Relaxed structures: CuBS2

In CuBS2, one Cu atom in 10 was replaced by Ti, Nb or Ru. All runs used one cell of 40 atoms, in which the atoms and the lattice relaxed.

Ti substituting for Cu in CuBS2 (I-42d), 1 in 10, spin-polarized, relaxed in r2SCAN:
{"group": "I-4", "cell": {"a": 11.247, "c": 9.008}, "sites": [["B", "2a", 0, 0, 0], ["B", "2c", 0, 0.5, 0.25], ["B", "8g", 0.1003, 0.8049, 0.7512], ["B", "8g", 0.1007, 0.297, 0.4983], ["Cu", "2b", 0, 0, 0.5], ["Cu", "8g", 0.1003, 0.3018, 0.9962], ["Cu", "8g", 0.1022, 0.798, 0.2503], ["S", "8g", 0.028, 0.6392, 0.3757], ["S", "8g", 0.04, 0.1703, 0.6263], ["S", "8g", 0.057, 0.1302, 0.1241], ["S", "8g", 0.0752, 0.6682, 0.8795], ["S", "8g", 0.2273, 0.2369, 0.3734], ["Ti", "2d", 0, 0.5, 0.75]]}

Ti substituting for Cu in CuBS2 (I-42d), 1 in 10, spin-polarized, relaxed in PBEsol:
{"group": "I-4", "cell": {"a": 11.133, "c": 8.982}, "sites": [["B", "2a", 0, 0, 0], ["B", "2c", 0, 0.5, 0.25], ["B", "8g", 0.1002, 0.8052, 0.7511], ["B", "8g", 0.1004, 0.297, 0.4985], ["Cu", "2b", 0, 0, 0.5], ["Cu", "8g", 0.0999, 0.3024, 0.9954], ["Cu", "8g", 0.1023, 0.7978, 0.2499], ["S", "8g", 0.0288, 0.6395, 0.3756], ["S", "8g", 0.0404, 0.1694, 0.6265], ["S", "8g", 0.0566, 0.1313, 0.1236], ["S", "8g", 0.0749, 0.6676, 0.8789], ["S", "8g", 0.2278, 0.237, 0.3736], ["Ti", "2d", 0, 0.5, 0.75]]}

Nb substituting for Cu in CuBS2 (I-42d), 1 in 10, relaxed in r2SCAN:
{"group": "I-4", "cell": {"a": 11.195, "c": 9.109}, "sites": [["B", "2a", 0, 0, 0], ["B", "2c", 0, 0.5, 0.25], ["B", "8g", 0.0985, 0.8029, 0.7515], ["B", "8g", 0.1016, 0.2963, 0.4947], ["Cu", "2b", 0, 0, 0.5], ["Cu", "8g", 0.1012, 0.3008, 0.9987], ["Cu", "8g", 0.1018, 0.7992, 0.2494], ["Nb", "2d", 0, 0.5, 0.75], ["S", "8g", 0.0279, 0.6403, 0.3736], ["S", "8g", 0.0407, 0.1708, 0.6257], ["S", "8g", 0.0587, 0.1293, 0.1242], ["S", "8g", 0.0728, 0.6645, 0.8827], ["S", "8g", 0.2283, 0.2357, 0.372]]}

Nb substituting for Cu in CuBS2 (I-42d), 1 in 10, relaxed in PBEsol:
{"group": "I-4", "cell": {"a": 11.084, "c": 9.083}, "sites": [["B", "2b", 0, 0, 0.5], ["B", "2d", 0, 0.5, 0.75], ["B", "8g", 0.0984, 0.3032, 0.9984], ["B", "8g", 0.1013, 0.7961, 0.2553], ["Cu", "2c", 0, 0.5, 0.25], ["Cu", "8g", 0.101, 0.8011, 0.7524], ["Cu", "8g", 0.1019, 0.2989, 0.5008], ["Nb", "2a", 0, 0, 0], ["S", "8g", 0.0288, 0.1405, 0.3761], ["S", "8g", 0.0411, 0.67, 0.124], ["S", "8g", 0.0581, 0.6304, 0.6262], ["S", "8g", 0.0728, 0.1642, 0.8677], ["S", "8g", 0.2287, 0.7359, 0.3782]]}

Nb substituting for Cu in CuBS2 (I-42d), 1 in 10, relaxed in HSE06:
{"group": "I-4", "cell": {"a": 11.281, "c": 9.018}, "sites": [["B", "2a", 0, 0, 0], ["B", "2c", 0, 0.5, 0.25], ["B", "8g", 0.0986, 0.802, 0.7516], ["B", "8g", 0.1014, 0.2968, 0.4953], ["Cu", "2b", 0, 0, 0.5], ["Cu", "8g", 0.1012, 0.7994, 0.2496], ["Cu", "8g", 0.1015, 0.3004, 0.9994], ["Nb", "2d", 0, 0.5, 0.75], ["S", "8g", 0.0259, 0.6392, 0.3737], ["S", "8g", 0.0396, 0.1733, 0.6258], ["S", "8g", 0.0603, 0.1269, 0.1243], ["S", "8g", 0.0744, 0.6646, 0.8824], ["S", "8g", 0.2265, 0.2352, 0.3719]]}

Ru substituting for Cu in CuBS2 (I-42d), 1 in 10, spin-polarized, relaxed in r2SCAN:
{"group": "C2", "cell": {"a": 15.733, "b": 8.953, "c": 11.218, "beta": 134.51}, "sites": [["B", "2a", 0, 0.3005, 0], ["B", "2b", 0, 0.5512, 0.5], ["B", "4c", 0.1004, 0.0499, 0.3002], ["B", "4c", 0.1033, 0.8027, 0.8067], ["B", "4c", 0.1926, 0.5517, 0.0892], ["B", "4c", 0.1989, 0.296, 0.6008], ["Cu", "2a", 0, 0.8014, 0], ["Cu", "4c", 0.0956, 0.2973, 0.7941], ["Cu", "4c", 0.1022, 0.55, 0.3053], ["Cu", "4c", 0.1968, 0.8076, 0.6003], ["Cu", "4c", 0.2015, 0.0502, 0.1027], ["Ru", "2b", 0, 0.0105, 0.5], ["S", "4c", 0.0273, 0.6798, 0.3882], ["S", "4c", 0.0397, 0.9276, 0.8698], ["S", "4c", 0.0564, 0.4248, 0.9254], ["S", "4c", 0.0702, 0.1652, 0.4152], ["S", "4c", 0.1298, 0.1775, 0.191], ["S", "4c", 0.1381, 0.4248, 0.6672], ["S", "4c", 0.1698, 0.6745, 0.209], ["S", "4c", 0.1707, 0.9292, 0.7477], ["S", "4c", 0.2284, 0.6769, 0.9893], ["S", "4c", 0.2397, 0.9232, 0.466]]}

Ru substituting for Cu in CuBS2 (I-42d), 1 in 10, spin-polarized, relaxed in PBEsol:
{"group": "C2", "cell": {"a": 15.555, "b": 8.931, "c": 11.094, "beta": 134.4}, "sites": [["B", "2a", 0, 0.1485, 0], ["B", "2b", 0, 0.8993, 0.5], ["B", "4c", 0.0978, 0.4043, 0.8992], ["B", "4c", 0.1035, 0.648, 0.4115], ["B", "4c", 0.1999, 0.1496, 0.8003], ["B", "4c", 0.2036, 0.897, 0.3069], ["Cu", "2b", 0, 0.3983, 0.5], ["Cu", "4c", 0.0963, 0.8899, 0.9011], ["Cu", "4c", 0.0986, 0.1494, 0.3971], ["Cu", "4c", 0.1984, 0.4028, 0.2936], ["Cu", "4c", 0.2032, 0.65, 0.8056], ["Ru", "2a", 0, 0.6894, 0], ["S", "4c", 0.0298, 0.2749, 0.1682], ["S", "4c", 0.0396, 0.5255, 0.7086], ["S", "4c", 0.0612, 0.0212, 0.6924], ["S", "4c", 0.0772, 0.7703, 0.2479], ["S", "4c", 0.132, 0.7752, 0.5762], ["S", "4c", 0.1396, 0.02, 0.1118], ["S", "4c", 0.1536, 0.5357, 0.0845], ["S", "4c", 0.169, 0.2716, 0.6289], ["S", "4c", 0.2266, 0.2767, 0.9666], ["S", "4c", 0.2394, 0.5227, 0.5099]]}

Ru substituting for Cu in CuBS2 (I-42d), 1 in 10, spin-polarized, relaxed in HSE06:
{"group": "C2", "cell": {"a": 15.86, "b": 8.864, "c": 11.301, "beta": 134.49}, "sites": [["B", "2a", 0, 0.3004, 0], ["B", "2b", 0, 0.5515, 0.5], ["B", "4c", 0.1004, 0.0494, 0.3009], ["B", "4c", 0.103, 0.8029, 0.8057], ["B", "4c", 0.1935, 0.5524, 0.0904], ["B", "4c", 0.1984, 0.2957, 0.6007], ["Cu", "2a", 0, 0.8018, 0], ["Cu", "4c", 0.0956, 0.2974, 0.7941], ["Cu", "4c", 0.1017, 0.5502, 0.3046], ["Cu", "4c", 0.1983, 0.8066, 0.6011], ["Cu", "4c", 0.2012, 0.0503, 0.1026], ["Ru", "2b", 0, 0.0077, 0.5], ["S", "4c", 0.0253, 0.6807, 0.3876], ["S", "4c", 0.0385, 0.9276, 0.8662], ["S", "4c", 0.0583, 0.4251, 0.9296], ["S", "4c", 0.072, 0.1643, 0.417], ["S", "4c", 0.1273, 0.1773, 0.19], ["S", "4c", 0.137, 0.4252, 0.6642], ["S", "4c", 0.1706, 0.9296, 0.7489], ["S", "4c", 0.1721, 0.6749, 0.2101], ["S", "4c", 0.2264, 0.6772, 0.9879], ["S", "4c", 0.2392, 0.9231, 0.4635]]}
